Relaxed structures: Hf2SSe3

In Hf2SSe3, one S atom in 4 was replaced by P, As or Bi. All runs used one cell of 24 atoms, in which the atoms and the lattice relaxed.

P substituting for S in Hf2SSe3 (P3m1), 1 in 4, spin-polarized, relaxed in r2SCAN+D3(BJ) (VASP):
{"group": "P3m1", "cell": {"a": 7.429, "c": 12.078}, "sites": [["Hf", "1c", "2/3", "1/3", 0.5037], ["Hf", "1c", "2/3", "1/3", 0.9908], ["Hf", "3d", 0.1645, 0.329, 0.9901], ["Hf", "3d", 0.1666, 0.3333, 0.5026], ["P", "1a", 0, 0, 0.8739], ["S", "3d", 0.5009, 0.0017, 0.8788], ["Se", "1a", 0, 0, 0.3731], ["Se", "1b", "1/3", "2/3", 0.1227], ["Se", "1b", "1/3", "2/3", 0.6318], ["Se", "3d", 0.3322, 0.1661, 0.6324], ["Se", "3d", 0.3344, 0.1672, 0.124], ["Se", "3d", 0.5004, 0.0007, 0.3734]]}

P substituting for S in Hf2SSe3 (P3m1), 1 in 4, spin-polarized, relaxed in PBE+D3(BJ) (GPAW):
{"group": "P3m1", "cell": {"a": 7.377, "c": 11.873}, "sites": [["Hf", "1c", "2/3", "1/3", 0.5044], ["Hf", "1c", "2/3", "1/3", 0.9907], ["Hf", "3d", 0.1644, 0.3288, 0.9896], ["Hf", "3d", 0.1666, 0.3333, 0.5025], ["P", "1a", 0, 0, 0.8685], ["S", "3d", 0.5009, 0.0018, 0.8742], ["Se", "1a", 0, 0, 0.3679], ["Se", "1b", "1/3", "2/3", 0.1272], ["Se", "1b", "1/3", "2/3", 0.6369], ["Se", "3d", 0.3313, 0.1656, 0.6379], ["Se", "3d", 0.3344, 0.1672, 0.1288], ["Se", "3d", 0.5006, 0.0012, 0.3684]]}

As substituting for S in Hf2SSe3 (P3m1), 1 in 4, spin-polarized, relaxed in r2SCAN+D3(BJ) (VASP):
{"group": "P3m1", "cell": {"a": 7.439, "c": 12.124}, "sites": [["As", "1a", 0, 0, 0.8652], ["Hf", "1c", "2/3", "1/3", 0.5034], ["Hf", "1c", "2/3", "1/3", 0.9916], ["Hf", "3d", 0.1663, 0.3326, 0.9923], ["Hf", "3d", 0.1667, 0.3334, 0.502], ["S", "3d", 0.5007, 0.0014, 0.8803], ["Se", "1a", 0, 0, 0.3733], ["Se", "1b", "1/3", "2/3", 0.1242], ["Se", "1b", "1/3", "2/3", 0.6309], ["Se", "3d", 0.332, 0.166, 0.6314], ["Se", "3d", 0.3338, 0.1669, 0.124], ["Se", "3d", 0.5005, 0.001, 0.3737]]}

As substituting for S in Hf2SSe3 (P3m1), 1 in 4, spin-polarized, relaxed in PBE+D3(BJ) (GPAW):
{"group": "P3m1", "cell": {"a": 7.39, "c": 11.905}, "sites": [["As", "1a", 0, 0, 0.8595], ["Hf", "1c", "2/3", "1/3", 0.5043], ["Hf", "1c", "2/3", "1/3", 0.9912], ["Hf", "3d", 0.1663, 0.3325, 0.9922], ["Hf", "3d", 0.1667, 0.3335, 0.5018], ["S", "3d", 0.5006, 0.0013, 0.8757], ["Se", "1a", 0, 0, 0.368], ["Se", "1b", "1/3", "2/3", 0.129], ["Se", "1b", "1/3", "2/3", 0.6358], ["Se", "3d", 0.3308, 0.1654, 0.6368], ["Se", "3d", 0.3341, 0.167, 0.1289], ["Se", "3d", 0.5009, 0.0018, 0.3687]]}

Bi substituting for S in Hf2SSe3 (P3m1), 1 in 4, spin-polarized, relaxed in r2SCAN+D3(BJ) (VASP):
{"group": "P3m1", "cell": {"a": 7.439, "c": 12.546}, "sites": [["Bi", "1a", 0, 0, 0.8414], ["Hf", "1c", "2/3", "1/3", 0.4965], ["Hf", "1c", "2/3", "1/3", 0.9962], ["Hf", "3d", 0.1669, 0.3338, 0.4971], ["Hf", "3d", 0.1694, 0.3387, 0.0045], ["S", "3d", 0.0003, 0.5002, 0.8905], ["Se", "1a", 0, 0, 0.3732], ["Se", "1b", "1/3", "2/3", 0.1303], ["Se", "1b", "1/3", "2/3", 0.623], ["Se", "3d", 0.0001, 0.5001, 0.3724], ["Se", "3d", 0.334, 0.167, 0.1267], ["Se", "3d", 0.3341, 0.1671, 0.6219]]}

Bi substituting for S in Hf2SSe3 (P3m1), 1 in 4, spin-polarized, relaxed in PBE+D3(BJ) (GPAW):
{"group": "P3m1", "cell": {"a": 7.39, "c": 12.272}, "sites": [["Bi", "1a", 0, 0, 0.8367], ["Hf", "1c", "2/3", "1/3", 0.4978], ["Hf", "1c", "2/3", "1/3", 0.9949], ["Hf", "3d", 0.167, 0.334, 0.4971], ["Hf", "3d", 0.1696, 0.3392, 0.004], ["S", "3d", 0.0009, 0.5004, 0.8847], ["Se", "1a", 0, 0, 0.368], ["Se", "1b", "1/3", "2/3", 0.1356], ["Se", "1b", "1/3", "2/3", 0.6287], ["Se", "3d", 0.333, 0.1665, 0.628], ["Se", "3d", 0.3348, 0.1674, 0.1315], ["Se", "3d", 0.5005, 0.0009, 0.3674]]}
